Relaxed structures: Ti3VSi8

In Ti3VSi8, every V atom was replaced by Nb or Mo. Each began in the structure of Ti3VSi8, and the atoms and the lattice relaxed within its symmetry.

Ti3VSi8 (Amm2), relaxed in LDA (Quantum ESPRESSO):
{"group": "Amm2", "cell": {"a": 7.041, "b": 3.452, "c": 13.111}, "sites": [["Si", "2a", 0, 0, 0.251], ["Si", "2a", 0, 0, 0.5614], ["Si", "2b", 0.5, 0, 0.25], ["Si", "2b", 0.5, 0, 0.5579], ["Si", "4c", 0.2453, 0, 0.4386], ["Si", "4c", 0.2489, 0, 0.7518], ["Ti", "2b", 0.5, 0, 0.8985], ["Ti", "4c", 0.2481, 0, 0.1029], ["V", "2a", 0, 0, 0.8944]]}

Ti3VSi8 (Amm2), relaxed in BLYP (SIESTA):
{"group": "Amm2", "cell": {"a": 7.228, "b": 3.574, "c": 14.003}, "sites": [["Si", "2a", 0, 0, 0.2515], ["Si", "2a", 0, 0, 0.5594], ["Si", "2b", 0.5, 0, 0.2504], ["Si", "2b", 0.5, 0, 0.5541], ["Si", "4c", 0.244, 0, 0.4412], ["Si", "4c", 0.2489, 0, 0.7515], ["Ti", "2b", 0.5, 0, 0.8959], ["Ti", "4c", 0.2488, 0, 0.1064], ["V", "2a", 0, 0, 0.8905]]}

Ti3NbSi8 (Amm2), relaxed in r2SCAN (VASP):
{"group": "Amm2", "cell": {"a": 7.165, "b": 3.527, "c": 13.637}, "sites": [["Nb", "2a", 0, 0, 0.8938], ["Si", "2a", 0, 0, 0.2455], ["Si", "2a", 0, 0, 0.5618], ["Si", "2b", 0.5, 0, 0.25], ["Si", "2b", 0.5, 0, 0.5589], ["Si", "4c", 0.2522, 0, 0.4446], ["Si", "4c", 0.2524, 0, 0.7486], ["Ti", "2b", 0.5, 0, 0.896], ["Ti", "4c", 0.2505, 0, 0.1038]]}

Ti3NbSi8 (Amm2), relaxed in LDA (Quantum ESPRESSO):
{"group": "Amm2", "cell": {"a": 7.093, "b": 3.486, "c": 13.379}, "sites": [["Nb", "2a", 0, 0, 0.8947], ["Si", "2a", 0, 0, 0.245], ["Si", "2a", 0, 0, 0.5632], ["Si", "2b", 0.5, 0, 0.2499], ["Si", "2b", 0.5, 0, 0.5611], ["Si", "4c", 0.2528, 0, 0.7485], ["Si", "4c", 0.2533, 0, 0.4435], ["Ti", "2b", 0.5, 0, 0.8964], ["Ti", "4c", 0.2506, 0, 0.103]]}

Ti3NbSi8 (Amm2), relaxed in BLYP (SIESTA):
{"group": "Amm2", "cell": {"a": 7.279, "b": 3.606, "c": 14.238}, "sites": [["Nb", "2a", 0, 0, 0.1087], ["Si", "2a", 0, 0, 0.4398], ["Si", "2a", 0, 0, 0.7536], ["Si", "2b", 0.5, 0, 0.4425], ["Si", "2b", 0.5, 0, 0.7498], ["Si", "4c", 0.2514, 0, 0.5547], ["Si", "4c", 0.2522, 0, 0.2513], ["Ti", "2b", 0.5, 0, 0.1065], ["Ti", "4c", 0.2501, 0, 0.8936]]}

Ti3MoSi8 (Amm2), relaxed in r2SCAN (VASP):
{"group": "Amm2", "cell": {"a": 7.134, "b": 3.502, "c": 13.545}, "sites": [["Mo", "2a", 0, 0, 0.8895], ["Si", "2a", 0, 0, 0.2457], ["Si", "2a", 0, 0, 0.5649], ["Si", "2b", 0.5, 0, 0.2508], ["Si", "2b", 0.5, 0, 0.5571], ["Si", "4c", 0.2471, 0, 0.4433], ["Si", "4c", 0.252, 0, 0.7495], ["Ti", "2b", 0.5, 0, 0.898], ["Ti", "4c", 0.249, 0, 0.1043]]}

Ti3MoSi8 (Amm2), relaxed in LDA (Quantum ESPRESSO):
{"group": "Amm2", "cell": {"a": 7.064, "b": 3.464, "c": 13.283}, "sites": [["Mo", "2a", 0, 0, 0.8907], ["Si", "2a", 0, 0, 0.2453], ["Si", "2a", 0, 0, 0.5661], ["Si", "2b", 0.5, 0, 0.2507], ["Si", "2b", 0.5, 0, 0.5591], ["Si", "4c", 0.2481, 0, 0.4422], ["Si", "4c", 0.2525, 0, 0.7494], ["Ti", "2b", 0.5, 0, 0.8983], ["Ti", "4c", 0.2492, 0, 0.1033]]}

Ti3MoSi8 (Amm2), relaxed in BLYP (SIESTA):
{"group": "Amm2", "cell": {"a": 7.231, "b": 3.581, "c": 14.222}, "sites": [["Mo", "2a", 0, 0, 0.8861], ["Si", "2a", 0, 0, 0.2472], ["Si", "2a", 0, 0, 0.5637], ["Si", "2b", 0.5, 0, 0.2509], ["Si", "2b", 0.5, 0, 0.5544], ["Si", "4c", 0.2447, 0, 0.444], ["Si", "4c", 0.2519, 0, 0.7494], ["Ti", "2b", 0.5, 0, 0.8953], ["Ti", "4c", 0.2491, 0, 0.1078]]}
